Relaxed structures: Ti2SiGe

In Ti2SiGe, every Ti atom was replaced by Mo, Hf or Ta. Each began in the structure of Ti2SiGe, and the atoms and the lattice relaxed within its symmetry.

Ti2SiGe (Amm2), relaxed in r2SCAN (our DFT code):
{"group": "Amm2", "cell": {"a": 3.63, "b": 3.567, "c": 9.471}, "sites": [["Ge", "2a", 0, 0, 0.7282], ["Si", "2b", 0.5, 0, 0.5529], ["Ti", "2a", 0, 0, 0.9998], ["Ti", "2b", 0.5, 0, 0.2853]]}

Ti2SiGe (Amm2), relaxed in PBEsol (our DFT code):
{"group": "Amm2", "cell": {"a": 3.617, "b": 3.529, "c": 9.43}, "sites": [["Ge", "2a", 0, 0, 0.7286], ["Si", "2b", 0.5, 0, 0.5526], ["Ti", "2a", 0, 0, 0.9994], ["Ti", "2b", 0.5, 0, 0.2855]]}

Ti2SiGe (Amm2), relaxed in LAK (VASP):
{"group": "Amm2", "cell": {"a": 3.656, "b": 3.588, "c": 9.549}, "sites": [["Ge", "2a", 0, 0, 0.7276], ["Si", "2b", 0.5, 0, 0.5534], ["Ti", "2a", 0, 0, 0.9991], ["Ti", "2b", 0.5, 0, 0.2861]]}

Ti2SiGe (Amm2), relaxed in optB88-vdW (CP2K):
{"group": "Amm2", "cell": {"a": 3.654, "b": 3.601, "c": 9.538}, "sites": [["Ge", "2a", 0, 0, 0.731], ["Si", "2b", 0.5, 0, 0.55], ["Ti", "2a", 0, 0, 0.0011], ["Ti", "2b", 0.5, 0, 0.2841]]}

Mo2SiGe (Amm2), relaxed in PBEsol (our DFT code):
{"group": "Amm2", "cell": {"a": 4.206, "b": 3.073, "c": 8.982}, "sites": [["Ge", "2a", 0, 0, 0.7318], ["Mo", "2a", 0, 0, 0.0053], ["Mo", "2b", 0.5, 0, 0.2777], ["Si", "2b", 0.5, 0, 0.5515]]}

Mo2SiGe (Amm2), relaxed in LAK (VASP):
{"group": "Amm2", "cell": {"a": 4.253, "b": 3.133, "c": 9.082}, "sites": [["Ge", "2a", 0, 0, 0.7301], ["Mo", "2a", 0, 0, 0.0049], ["Mo", "2b", 0.5, 0, 0.2779], ["Si", "2b", 0.5, 0, 0.5533]]}

Mo2SiGe (Amm2), relaxed in optB88-vdW (CP2K):
{"group": "Amm2", "cell": {"a": 4.301, "b": 3.152, "c": 9.074}, "sites": [["Ge", "2a", 0, 0, 0.7348], ["Mo", "2a", 0, 0, 0.009], ["Mo", "2b", 0.5, 0, 0.2735], ["Si", "2b", 0.5, 0, 0.5489]]}

Hf2SiGe (Amm2), relaxed in PBEsol (our DFT code):
{"group": "Amm2", "cell": {"a": 3.761, "b": 3.702, "c": 9.86}, "sites": [["Ge", "2a", 0, 0, 0.7243], ["Hf", "2a", 0, 0, 0.9972], ["Hf", "2b", 0.5, 0, 0.2879], ["Si", "2b", 0.5, 0, 0.5568]]}

Hf2SiGe (Amm2), relaxed in LAK (VASP):
{"group": "Amm2", "cell": {"a": 3.805, "b": 3.763, "c": 9.98}, "sites": [["Ge", "2a", 0, 0, 0.7236], ["Hf", "2a", 0, 0, 0.9973], ["Hf", "2b", 0.5, 0, 0.2881], ["Si", "2b", 0.5, 0, 0.5572]]}

Hf2SiGe (Amm2), relaxed in optB88-vdW (CP2K):
{"group": "Amm2", "cell": {"a": 3.813, "b": 3.76, "c": 9.978}, "sites": [["Ge", "2a", 0, 0, 0.7274], ["Hf", "2a", 0, 0, 0.9986], ["Hf", "2b", 0.5, 0, 0.2868], ["Si", "2b", 0.5, 0, 0.5534]]}

Ta2SiGe (Amm2), unstable to distortion according to a learned potential, relaxed in PBEsol (our DFT code):
{"group": "Amm2", "cell": {"a": 3.931, "b": 3.423, "c": 9.305}, "sites": [["Ge", "2a", 0, 0, 0.7234], ["Si", "2b", 0.5, 0, 0.5596], ["Ta", "2a", 0, 0, 0.9994], ["Ta", "2b", 0.5, 0, 0.2837]]}

Ta2SiGe (Amm2), unstable to distortion according to a learned potential, relaxed in LAK (VASP):
{"group": "Amm2", "cell": {"a": 3.968, "b": 3.497, "c": 9.381}, "sites": [["Ge", "2a", 0, 0, 0.7227], ["Si", "2b", 0.5, 0, 0.5602], ["Ta", "2a", 0, 0, 0.0002], ["Ta", "2b", 0.5, 0, 0.283]]}

Ta2SiGe (Amm2), unstable to distortion according to a learned potential, relaxed in optB88-vdW (CP2K) (doubtful: it relaxed to a cell whose proportions differ from the given one's by over 8%):
{"group": "Amm2", "cell": {"a": 4.152, "b": 3.387, "c": 9.329}, "sites": [["Ge", "2a", 0, 0, 0.727], ["Si", "2b", 0.5, 0, 0.5569], ["Ta", "2a", 0, 0, 0.0038], ["Ta", "2b", 0.5, 0, 0.2786]]}

Hf2SiGe (Amm2), held on the lattice of Ti2SiGe, relaxed in r2SCAN (our DFT code):
{"group": "Amm2", "cell": {"a": 3.629, "b": 3.568, "c": 9.471}, "sites": [["Ge", "2a", 0, 0, 0.7224], ["Hf", "2a", 0, 0, 0.9963], ["Hf", "2b", 0.5, 0, 0.2888], ["Si", "2b", 0.5, 0, 0.5586]]}

Hf2SiGe (Amm2), held on the lattice of Ti2SiGe, relaxed in PBEsol (our DFT code):
{"group": "Amm2", "cell": {"a": 3.617, "b": 3.529, "c": 9.429}, "sites": [["Ge", "2a", 0, 0, 0.7226], ["Hf", "2a", 0, 0, 0.996], ["Hf", "2b", 0.5, 0, 0.2891], ["Si", "2b", 0.5, 0, 0.5585]]}

Hf2SiGe (Amm2), held on the lattice of Ti2SiGe, relaxed in LAK (VASP):
{"group": "Amm2", "cell": {"a": 3.656, "b": 3.588, "c": 9.548}, "sites": [["Ge", "2a", 0, 0, 0.722], ["Hf", "2a", 0, 0, 0.9961], ["Hf", "2b", 0.5, 0, 0.2891], ["Si", "2b", 0.5, 0, 0.5589]]}

Hf2SiGe (Amm2), held on the lattice of Ti2SiGe, relaxed in optB88-vdW (CP2K):
{"group": "Amm2", "cell": {"a": 3.653, "b": 3.601, "c": 9.539}, "sites": [["Ge", "2a", 0, 0, 0.7244], ["Hf", "2a", 0, 0, 0.9968], ["Hf", "2b", 0.5, 0, 0.2884], ["Si", "2b", 0.5, 0, 0.5566]]}
